Relaxed structures: Cs2Ni3Se4

One point defect at a time was put into Cs2Ni3Se4: Ni vacancy (site 2 of 2); Ni-on-Se antisite; Ni interstitial. The perfect cell has 36 atoms. Its lattice was held, and the atoms relaxed.

Cs2Ni3Se4 (Fmmm), relaxed in PBE (VASP):
{"group": "Fmmm", "cell": {"a": 6.259, "b": 10.673, "c": 15.363}, "sites": [["Cs", "8i", 0, 0, 0.3461], ["Ni", "4a", 0, 0, 0], ["Ni", "8e", 0.25, 0.25, 0], ["Se", "16m", 0, 0.1673, 0.0986]]}

A neutral Ni vacancy (site 2 of 2) in Cs2Ni3Se4 (Fmmm), 36-atom cell, spin-polarized, relaxed in PBE (VASP):
{"group": "Immm", "cell": {"a": 10.673, "b": 12.519, "c": 15.363}, "sites": [["Cs", "4i", 0, 0, 0.3424], ["Cs", "4j", 0, 0.5, 0.3384], ["Cs", "8l", 0, 0.2422, 0.1504], ["Ni", "2d", 0, 0.5, 0], ["Ni", "4h", 0, 0.2459, 0.5], ["Ni", "8n", 0.249, 0.3734, 0.5], ["Ni", "8n", 0.249, 0.124, 0.5], ["Se", "8m", 0.1669, 0.5, 0.0988], ["Se", "8m", 0.1812, 0, 0.0991], ["Se", "16o", 0.1665, 0.2481, 0.4008]]}

A neutral Ni-on-Se antisite in Cs2Ni3Se4 (Fmmm), 36-atom cell, relaxed in PBE (VASP):
36
Lattice="0 10.6734 0 6.2594 5.3367 7.6813 6.2594 -5.3367 -7.6813" pbc="T T T"
Ni 6.247 5.348 -7.659
Se 6.203 -3.52 -6.121
Se 6.25 3.553 -6.144
Cs 6.274 0.011 -5.315
Cs 3.13 -0.015 -2.385
Cs 9.389 0.042 -2.374
Cs 6.259 5.334 -2.366
Se 9.389 7.211 -1.55
Se 6.174 1.738 -1.549
Se 3.13 3.543 -1.477
Se 3.13 7.126 -1.497
Se 6.268 8.891 -1.479
Se 9.389 3.546 -1.417
Ni 7.752 2.625 -0.082
Ni 11.026 2.625 -0.082
Ni 9.389 5.411 -0.079
Ni 1.554 2.666 0.024
Ni 4.706 2.666 0.024
Ni 3.13 5.338 0.02
Ni 1.56 8.008 0.021
Ni 4.699 8.008 0.021
Ni 7.834 7.989 0.02
Ni 10.944 7.989 0.02
Ni 6.272 10.685 0.023
Ni 9.389 3.538 1.259
Se 3.13 3.553 1.539
Se 3.13 7.129 1.535
Se 6.269 8.89 1.538
Se 6.316 1.817 1.56
Se 9.389 7.048 1.56
Cs 9.389 10.641 2.346
Cs 6.245 5.347 2.367
Cs 3.13 10.699 2.368
Cs 6.259 10.671 5.315
Se 6.345 7.075 6.132
Se 6.251 14.228 6.202

A neutral Ni interstitial in Cs2Ni3Se4 (Fmmm), 36-atom cell, spin-polarized, relaxed in PBE (VASP):
{"group": "C2/m", "cell": {"a": 18.706, "b": 12.519, "c": 10.673, "beta": 124.79}, "sites": [["Cs", "4i", 0.158, 0.5, 0.6533], ["Cs", "4i", 0.1634, 0, 0.6164], ["Cs", "8j", 0.1552, 0.2526, 0.1517], ["Ni", "2b", 0, 0.5, 0], ["Ni", "4h", 0, 0.2499, 0.5], ["Ni", "4i", 0.0628, 0, 0.0024], ["Ni", "8j", 0.0069, 0.3749, 0.7559], ["Ni", "8j", 0.0186, 0.1237, 0.763], ["Se", "4i", 0.0787, 0, 0.2322], ["Se", "4i", 0.0936, 0.5, 0.2651], ["Se", "4i", 0.1029, 0.5, 0.9388], ["Se", "4i", 0.1379, 0, 0.9029], ["Se", "8j", 0.0904, 0.2457, 0.4138], ["Se", "8j", 0.1069, 0.2561, 0.763]]}
